Crystal record: TiSi2C3 (Cmc21)

This crystal was modelled from SiC (P63mc) by replacing 33.3% of the Si by Sn in an ordered pattern, then replacing Sn by Ti.

VASP relaxed the cell in PBEsol, with PBE PAW potentials (C, Si, Ti_sv), a 520 eV cutoff, Gaussian smearing of 0.02 eV. That geometry also served for GLLB-SC (GPAW).

Computing times, on virtual CPUs of a shared server
Method | k-points | One run
PBEsol (VASP) | 5×5×5 | not given
GLLB-SC (GPAW) | 5×5×5 | 3.2 min on 2 CPUs
One run is the wall time to compute the 12-atom cell from scratch, at fixed geometry with those k-points, plus any analysis of its bands, orbitals and charges, which differs between methods.

The formation energy's elemental references include diamond-cubic C.

data_TiSi2C3
_symmetry_space_group_name_H-M 'Cmc21'
_symmetry_Int_Tables_number 36
_cell_length_a 9.647
_cell_length_b 5.585
_cell_length_c 4.935
_cell_angle_alpha 90
_cell_angle_beta 90
_cell_angle_gamma 90
loop_
_atom_site_label
_atom_site_fract_x
_atom_site_fract_y
_atom_site_fract_z
C1 0 0.6872 0.3993
C2 0.1792 0.1525 0.3774
Ti1 0 0.3273 0.474
Si1 0.3301 0.3352 0.4984

Ti has 4 C at 2.04 to 2.10 Å; Si has 4 C at 1.87 to 1.90 Å.

Property | PBEsol | GLLB-SC
Band gap (eV) | 0.91 | 2.00
Formation energy (eV/atom) | −0.152 | n/a
Volume per atom (Å³) | 11.08 | n/a
Bulk modulus (GPa) | 198 | n/a
Harmonic-mean electron mass (m_e) | 0.527 | 0.587
Harmonic-mean hole mass (m_e) | 1.34 | n/a
Shear modulus (GPa) | 94 | n/a
Debye temperature from elasticity (K) | 774 | n/a
Highest TO phonon at Γ (cm⁻¹) | 822 | n/a

In PBEsol the gap is indirect; the valence edge is mainly C p and Ti d; the conduction edge is mainly Ti d.

At 0 K, PBEsol finds no imaginary vibration at the zone centre.